Computed properties of TaZnGe2 (P4/nmm)

This crystal was derived from TaCuGe2 (P4/nmm) by replacing Cu by Zn.

Method
The geometry is from r2SCAN (500 eV cutoff) under symmetry constraints. Values from the hybrid HSE06, PBEsol and the machine-learned potential PET-OMat-S follow a separate relaxation.

Computing times, on virtual CPUs of a shared AMD EPYC server
Method | k-points | One run
r2SCAN | 10×10×4 | 87 s on 1 CPU
PBEsol | 10×10×4 | 45 s on 1 CPU
r2SCAN+SOC | 10×10×4 | 78 s on 2 CPUs
HSE06 | 8×8×3 | 59 s on 4 CPUs
PET-OMat-S | n/a | under 1 s on 1 CPU
One run is the wall time to compute the 8-atom cell from scratch, at fixed geometry with those k-points, plus any analysis of its bands, orbitals and charges, which differs between methods.

A machine-learned potential finds that this structure, once disturbed, distorts and gains at least 33 meV per atom. HSE06 tends to make a metal's bands too wide and its moments too large, so a GGA is often nearer to measurement. The density of states is a broadened average over interpolated bands, and can be 20% or more from the value at the Fermi level itself.

Structure
The crystal is tetragonal (P4/nmm). Its primitive cell in POSCAR format:
TaZnGe2
1.0
3.674 0 0
0 3.674 0
0 0 9.5129
Zn Ge Ta
2 4 2
Direct
0 0 0
0.5 0.5 0
0 0 0.5
0.5 0.5 0.5
0.5 0 0.7985
0 0.5 0.2015
0.5 0 0.2875
0 0.5 0.7125

Properties
Method | Formation energy (eV/atom) | Volume per atom (Å³) | Density of states at E_F (states/eV per atom) | Highest phonon at Γ (cm⁻¹)
r2SCAN | 0.014 | 16.05 | 0.43 | n/a
HSE06 | −0.027 | 16.14 | 0.37 | 248
PBEsol | −0.060 | 15.73 | 0.45 | 240
PET-OMat-S | −0.037 | 16.44 | n/a | 222

It has no band gap in r2SCAN. It has none in HSE06 either.

Stability
At 0 K, PBEsol finds it unstable against strain.